Relaxed structures: PbHg2MgTe4

In PbHg2MgTe4, a fraction x of the Te atoms was replaced by S. Every composition used one cell of 8 atoms with 4 of these sites, and the atoms and the lattice relaxed.

PbHg2MgTe4 (I-4), relaxed in PBEsol:
{"group": "I-4", "cell": {"a": 6.682, "c": 13.271}, "sites": [["Hg", "2a", 0, 0, 0], ["Hg", "2c", 0, 0.5, 0.25], ["Mg", "2d", 0, 0.5, 0.75], ["Pb", "2b", 0, 0, 0.5], ["Te", "8g", 0.2297, 0.7663, 0.8656]]}

PbHg2MgTe3S (P1), relaxed in r2SCAN:
8
Lattice="-3.281 2.9066 6.6383 2.884 -3.6196 6.7849 3.2741 3.6155 -7.0001" pbc="T T T"
Pb 2.644 2.894 -0.368
Hg 0.035 6.33 -0.217
S 1.333 1.311 1.851
Hg 0.109 3.243 3.019
Mg 2.861 0.045 3.197
Te -1.526 1.634 4.847
Te 1.77 -1.773 5.077
Te 1.2 1.19 8.213

PbHg2MgTe2S2 (C2), relaxed in r2SCAN:
{"group": "C2", "cell": {"a": 8.656, "b": 11.869, "c": 6.449, "beta": 130.7}, "sites": [["Hg", "2a", 0, 0.9833, 0], ["Hg", "2b", 0, 0.2545, 0.5], ["Mg", "2b", 0, 0.771, 0.5], ["Pb", "2a", 0, 0.4633, 0], ["S", "4c", 0.219, 0.8738, 0.4497], ["Te", "4c", 0.2476, 0.6402, 0.9892]]}

PbHg2MgTeS3 (P1), relaxed in r2SCAN:
8
Lattice="-2.7111 2.6995 6.0232 3.0896 -3.1776 6.4564 2.9101 3.3776 -6.2642" pbc="T T T"
S 1.468 4.741 -1.997
Hg 5.82 0.192 0.222
Pb 2.641 3.495 0.322
S 1.685 1.117 1.565
Mg 3.353 0.057 3.019
Hg 0.332 2.708 3.094
Te 1.606 -1.467 4.767
S 2.06 1.194 7.823

PbHg2MgS4 (I-4), relaxed in r2SCAN:
{"group": "I-4", "cell": {"a": 6.001, "c": 12.086}, "sites": [["Hg", "2a", 0, 0, 0], ["Hg", "2c", 0, 0.5, 0.25], ["Mg", "2d", 0, 0.5, 0.75], ["Pb", "2b", 0, 0, 0.5], ["S", "8g", 0.2218, 0.7606, 0.8623]]}
